Relaxed structures: Mg7Sc7PSe13

A second P atom was put on Se sites at different distances from the first, in P-doped MgScSe2. All runs used one cell of 28 atoms, in which the atoms and the lattice relaxed.

Mg7Sc7PSe13 (R3), relaxed in r2SCAN:
{"group": "R3", "cell": {"a": 9.988, "c": 19.976}, "sites": [["Mg", "3a", 0, 0, 0.1412], ["Mg", "9b", 0.0485, 0.2398, 0.8093], ["Mg", "9b", 0.1536, 0.712, 0.1454], ["P", "3a", 0, 0, 0.5598], ["Sc", "3a", 0, 0, 0.3097], ["Sc", "9b", 0.0422, 0.2306, 0.9771], ["Sc", "9b", 0.1514, 0.7125, 0.3074], ["Se", "3a", 0, 0, 0.7324], ["Se", "9b", 0.0452, 0.2365, 0.2251], ["Se", "9b", 0.0478, 0.2398, 0.3952], ["Se", "9b", 0.1374, 0.711, 0.731], ["Se", "9b", 0.1421, 0.7131, 0.558]]}

Mg7Sc7PSe13 (R3), relaxed in PBEsol:
{"group": "R3", "cell": {"a": 9.892, "c": 19.845}, "sites": [["Mg", "3a", 0, 0, 0.1414], ["Mg", "9b", 0.0484, 0.2394, 0.8093], ["Mg", "9b", 0.154, 0.712, 0.1456], ["P", "3a", 0, 0, 0.5609], ["Sc", "3a", 0, 0, 0.3098], ["Sc", "9b", 0.0446, 0.2344, 0.9771], ["Sc", "9b", 0.149, 0.7128, 0.3077], ["Se", "3a", 0, 0, 0.731], ["Se", "9b", 0.0458, 0.2368, 0.2254], ["Se", "9b", 0.0486, 0.2403, 0.3945], ["Se", "9b", 0.1378, 0.7112, 0.7301], ["Se", "9b", 0.1429, 0.7134, 0.5588]]}

Mg7Sc7P2Se12 (R3), close pair, relaxed in r2SCAN:
{"group": "R3", "cell": {"a": 9.989, "c": 19.915}, "sites": [["Mg", "3a", 0, 0, 0.7147], ["Mg", "9b", 0.0463, 0.8205, 0.3777], ["Mg", "9b", 0.1525, 0.4402, 0.7186], ["P", "3a", 0, 0, 0.1283], ["P", "3a", 0, 0, 0.2977], ["Sc", "3a", 0, 0, 0.5483], ["Sc", "9b", 0.046, 0.8231, 0.213], ["Sc", "9b", 0.147, 0.4383, 0.5467], ["Se", "9b", 0.043, 0.8046, 0.7923], ["Se", "9b", 0.0471, 0.8076, 0.965], ["Se", "9b", 0.1389, 0.4289, 0.2987], ["Se", "9b", 0.142, 0.4297, 0.1288]]}

Mg7Sc7P2Se12 (R3), close pair, relaxed in PBEsol:
{"group": "R3", "cell": {"a": 9.889, "c": 19.795}, "sites": [["Mg", "3a", 0, 0, 0.7146], ["Mg", "9b", 0.0458, 0.8204, 0.3775], ["Mg", "9b", 0.1526, 0.4407, 0.7184], ["P", "3a", 0, 0, 0.1293], ["P", "3a", 0, 0, 0.2968], ["Sc", "3a", 0, 0, 0.5485], ["Sc", "9b", 0.0463, 0.8211, 0.213], ["Sc", "9b", 0.1438, 0.4334, 0.5466], ["Se", "9b", 0.043, 0.805, 0.7932], ["Se", "9b", 0.047, 0.8081, 0.964], ["Se", "9b", 0.1388, 0.4282, 0.2987], ["Se", "9b", 0.1426, 0.4296, 0.1294]]}

Mg7Sc7P2Se12 (P1), middle pair, relaxed in r2SCAN:
28
Lattice="-1.8889 5.4514 -6.6375 -3.7679 -4.3551 -6.6354 -5.6624 1.0931 6.6386" pbc="T T T"
Se -3.773 0.016 -8.277
P -5.673 3.268 -8.32
Se -7.541 -0.013 -8.241
Mg -7.45 2.248 -6.7
Mg -5.661 -1.083 -6.64
Mg -3.872 2.36 -6.61
Mg -1.986 5.378 -6.549
Se -3.763 -2.159 -5.107
Se -9.378 1.127 -5.068
Se -5.665 1.062 -5.024
P -3.765 4.372 -4.968
Sc -5.586 3.315 -3.396
Sc -1.899 3.331 -3.401
Sc -5.59 -3.293 -3.334
Sc -3.753 -0.087 -3.269
Sc -7.564 -0.042 -3.325
Sc -9.526 3.338 -3.271
Se -7.568 -2.194 -1.635
Se -5.658 1.103 -1.643
Se -1.888 1.119 -1.649
Se -7.518 4.366 -1.648
Mg -3.672 -0.172 0.029
Mg -7.536 0.019 -0.018
Mg -5.666 3.264 0.018
Se -5.689 -1.085 1.6
Se -7.575 2.186 1.564
Se -3.781 2.159 1.575
Sc -5.704 1.104 3.306

Mg7Sc7P2Se12 (P1), middle pair, relaxed in PBEsol:
28
Lattice="-1.8695 5.3974 -6.5974 -3.7314 -4.3128 -6.5953 -5.6056 1.0814 6.5981" pbc="T T T"
P -5.615 3.234 -8.288
Se -7.467 -0.011 -8.209
Se -3.74 0.016 -8.236
Mg -7.368 2.223 -6.661
Mg -5.604 -1.074 -6.603
Mg -3.834 2.339 -6.574
Mg -1.967 5.325 -6.513
Se -3.724 -2.139 -5.051
Se -5.606 1.047 -4.981
Se -9.282 1.116 -5.021
P -3.729 4.334 -4.926
Sc -5.544 3.271 -3.372
Sc -1.888 3.286 -3.381
Sc -5.555 -3.253 -3.316
Sc -3.727 -0.068 -3.256
Sc -7.477 -0.03 -3.3
Sc -9.412 3.286 -3.257
Se -1.865 1.105 -1.656
Se -7.445 4.32 -1.651
Se -7.495 -2.176 -1.628
Se -5.595 1.091 -1.634
Mg -3.637 -0.17 0.021
Mg -7.464 0.014 -0.021
Mg -5.61 3.237 0.018
Se -5.638 -1.074 1.606
Se -3.742 2.139 1.578
Se -7.502 2.159 1.57
Sc -5.627 1.089 3.283

Mg7Sc7P2Se12 (P1), far pair, relaxed in r2SCAN:
28
Lattice="-1.8972 5.4443 -6.6402 -3.7803 -4.3547 -6.6435 -5.6543 1.092 6.6322" pbc="T T T"
Se -7.549 -0.032 -8.303
P -5.697 3.247 -8.321
Se -3.782 -0.005 -8.244
Mg -5.687 -1.096 -6.657
Mg -3.899 2.248 -6.712
Mg -11.215 2.115 -6.565
Mg -7.554 2.178 -6.622
Se -3.792 -2.159 -5.1
P -9.403 1.135 -5.029
Se -5.641 1.071 -5.029
Se -3.79 4.352 -5.04
Sc -7.653 0.013 -3.416
Sc -9.518 3.231 -3.355
Sc -1.763 3.298 -3.412
Sc -5.584 -3.258 -3.284
Sc -3.772 -0.09 -3.266
Sc -5.696 3.271 -3.325
Se -7.551 -2.159 -1.664
Se -7.553 4.369 -1.659
Se -5.685 1.115 -1.644
Se -1.873 1.09 -1.634
Mg -3.776 -0.123 -0.07
Mg -7.531 0.014 -0.018
Mg -5.661 3.393 0.111
Se -5.668 -1.051 1.602
Se -3.744 2.128 1.556
Se -7.596 2.173 1.559
Sc -5.669 1.165 3.296

Mg7Sc7P2Se12 (P1), far pair, relaxed in PBEsol:
28
Lattice="-1.8771 5.3921 -6.6006 -3.7401 -4.3133 -6.6044 -5.5977 1.0826 6.5945" pbc="T T T"
Se -7.467 -0.029 -8.266
P -5.64 3.211 -8.278
Se -3.742 -0.008 -8.22
Mg -3.854 2.226 -6.673
Mg -5.626 -1.083 -6.617
Mg -7.474 2.153 -6.589
Mg -11.099 2.099 -6.528
Se -3.754 -2.138 -5.048
P -9.304 1.121 -4.978
Se -5.573 1.061 -4.986
Se -3.749 4.322 -4.996
Sc -7.535 0.024 -3.391
Sc -1.779 3.266 -3.391
Sc -5.549 -3.216 -3.27
Sc -9.409 3.214 -3.331
Sc -5.628 3.24 -3.309
Sc -3.735 -0.075 -3.247
Se -7.481 -2.133 -1.669
Se -7.477 4.322 -1.655
Se -5.627 1.109 -1.635
Se -1.845 1.083 -1.636
Mg -3.739 -0.122 -0.075
Mg -7.46 0.011 -0.017
Mg -5.605 3.36 0.106
Se -5.612 -1.051 1.603
Se -3.715 2.106 1.564
Se -7.52 2.152 1.569
Sc -5.612 1.113 3.276
